Relaxed structures: FeCo4Mn

A uniaxial stress strained FeCo4Mn along [0001]. Positive strain is tensile. The atoms and the rest of the lattice relaxed, so that the only stress is the imposed one.

FeCo4Mn (P6/mmm), spin-polarized, relaxed in PBEsol (doubtful):
{"group": "P6/mmm", "cell": {"a": 3.903, "c": 4.842}, "sites": [["Co", "4h", "1/3", "2/3", 0.2452], ["Fe", "1a", 0, 0, 0], ["Mn", "1b", 0, 0, 0.5]]}

FeCo4Mn (started in P6/mmm), spin-polarized, relaxed in r2SCAN (doubtful):
{"group": "P-3m1", "cell": {"a": 4.052, "c": 4.938}, "sites": [["Co", "2d", "1/3", "2/3", 0.2338], ["Co", "2d", "1/3", "2/3", 0.7657], ["Fe", "1a", 0, 0, 0], ["Mn", "1b", 0, 0, 0.5]]}

FeCo4Mn (P6/mmm), -2.4% uniaxial strain along [0001], spin-polarized, relaxed in PBEsol (doubtful):
{"group": "P6/mmm", "cell": {"a": 3.914, "c": 4.726}, "sites": [["Co", "4h", "1/3", "2/3", 0.2463], ["Fe", "1a", 0, 0, 0], ["Mn", "1b", 0, 0, 0.5]]}

FeCo4Mn (P6/mmm), -1.2% uniaxial strain along [0001], spin-polarized, relaxed in PBEsol (doubtful):
{"group": "P6/mmm", "cell": {"a": 3.909, "c": 4.784}, "sites": [["Co", "4h", "1/3", "2/3", 0.2457], ["Fe", "1a", 0, 0, 0], ["Mn", "1b", 0, 0, 0.5]]}

FeCo4Mn (P6/mmm), -1.2% uniaxial strain along [0001], spin-polarized, relaxed in r2SCAN (doubtful):
{"group": "P6/mmm", "cell": {"a": 4.058, "c": 4.9}, "sites": [["Co", "4h", "1/3", "2/3", 0.2349], ["Fe", "1a", 0, 0, 0], ["Mn", "1b", 0, 0, 0.5]]}

FeCo4Mn (P6/mmm), +1.2% uniaxial strain along [0001], spin-polarized, relaxed in PBEsol (doubtful):
{"group": "P6/mmm", "cell": {"a": 3.898, "c": 4.9}, "sites": [["Co", "4h", "1/3", "2/3", 0.2446], ["Fe", "1a", 0, 0, 0], ["Mn", "1b", 0, 0, 0.5]]}

FeCo4Mn (P6/mmm), +1.2% uniaxial strain along [0001], spin-polarized, relaxed in r2SCAN (doubtful):
{"group": "P-3m1", "cell": {"a": 4.034, "c": 5.019}, "sites": [["Co", "2d", "1/3", "2/3", 0.2324], ["Co", "2d", "1/3", "2/3", 0.7673], ["Fe", "1a", 0, 0, 0], ["Mn", "1b", 0, 0, 0.5]]}

FeCo4Mn (P6/mmm), +2.4% uniaxial strain along [0001], spin-polarized, relaxed in PBEsol (doubtful):
{"group": "P6/mmm", "cell": {"a": 3.893, "c": 4.958}, "sites": [["Co", "4h", "1/3", "2/3", 0.2439], ["Fe", "1a", 0, 0, 0], ["Mn", "1b", 0, 0, 0.5]]}

FeCo4Mn (P6/mmm), +2.4% uniaxial strain along [0001], spin-polarized, relaxed in r2SCAN (doubtful):
{"group": "P6/mmm", "cell": {"a": 4.016, "c": 5.078}, "sites": [["Co", "4h", "1/3", "2/3", 0.2318], ["Fe", "1a", 0, 0, 0], ["Mn", "1b", 0, 0, 0.5]]}

FeCo4Mn (P6/mmm), +2.4% uniaxial strain along [0001], other dimensions held, spin-polarized, relaxed in PBEsol (doubtful):
{"group": "P6/mmm", "cell": {"a": 3.903, "c": 4.958}, "sites": [["Co", "4h", "1/3", "2/3", 0.2437], ["Fe", "1a", 0, 0, 0], ["Mn", "1b", 0, 0, 0.5]]}

FeCo4Mn (P6/mmm), +2.4% uniaxial strain along [0001], other dimensions held, spin-polarized, relaxed in r2SCAN (doubtful):
{"group": "P6/mmm", "cell": {"a": 4.027, "c": 5.078}, "sites": [["Co", "4h", "1/3", "2/3", 0.2312], ["Fe", "1a", 0, 0, 0], ["Mn", "1b", 0, 0, 0.5]]}
